Relaxed structures: BaFCl

One point defect at a time was put into BaFCl: F vacancy; Cl vacancy; Ba vacancy. The perfect cell has 24 atoms. Its lattice was held, and the atoms relaxed.

A neutral F vacancy in BaFCl (P4/nmm), 24-atom cell, spin-polarized, relaxed in PBEsol (GPAW):
{"group": "I-4m2", "cell": {"a": 8.717, "c": 14.372}, "sites": [["Ba", "8i", 0, 0.2502, 0.3969], ["Ba", "8i", 0, 0.253, 0.8959], ["Cl", "8i", 0, 0.2476, 0.1749], ["Cl", "8i", 0, 0.2482, 0.6758], ["F", "2b", 0, 0, 0.5], ["F", "4f", 0, 0.5, 0.0005], ["F", "8g", 0.2491, 0.2491, 0]]}

A neutral Cl vacancy in BaFCl (P4/nmm), 24-atom cell, spin-polarized, relaxed in PBEsol (GPAW):
{"group": "I4mm", "cell": {"a": 8.717, "c": 14.372}, "sites": [["Ba", "2a", 0, 0, 0.1048], ["Ba", "2a", 0, 0, 0.6029], ["Ba", "4b", 0, 0.5, 0.1028], ["Ba", "8c", 0.2495, 0.2495, 0.8969], ["Cl", "2a", 0, 0, 0.8235], ["Cl", "4b", 0, 0.5, 0.3239], ["Cl", "8c", 0.2494, 0.2494, 0.1764], ["F", "8d", 0, 0.249, 0.4991], ["F", "8d", 0, 0.2501, 0.0006]]}

A neutral Ba vacancy in BaFCl (P4/nmm), 24-atom cell, spin-polarized, relaxed in PBEsol (GPAW):
{"group": "I4mm", "cell": {"a": 8.717, "c": 14.372}, "sites": [["Ba", "2a", 0, 0, 0.1495], ["Ba", "4b", 0, 0.5, 0.1476], ["Ba", "8c", 0.2473, 0.2473, 0.8473], ["Cl", "2a", 0, 0, 0.428], ["Cl", "2a", 0, 0, 0.9353], ["Cl", "4b", 0, 0.5, 0.4297], ["Cl", "8c", 0.2383, 0.2383, 0.067], ["F", "8d", 0, 0.2464, 0.2494], ["F", "8d", 0, 0.2732, 0.7577]]}
